Relaxed structures: ZrNbNO3

In ZrNbNO3, every Zr atom was replaced by Ti or Hf. Each began in the structure of ZrNbNO3, and the atoms and the lattice relaxed within its symmetry.

TiNbNO3 (P21), held on the lattice of ZrNbNO3, relaxed in PBEsol (VASP):
{"group": "P2_1", "cell": {"a": 5.045, "b": 5.097, "c": 5.275, "beta": 99.19}, "sites": [["N", "2a", 0.4682, 0.2722, 0.1992], ["Nb", "2a", 0.2808, 0.5621, 0.9684], ["O", "2a", 0.0561, 0.6768, 0.6061], ["O", "2a", 0.0591, 0.8103, 0.1196], ["O", "2a", 0.4589, 0.2462, 0.6979], ["Ti", "2a", 0.2779, 0.9332, 0.4825]]}
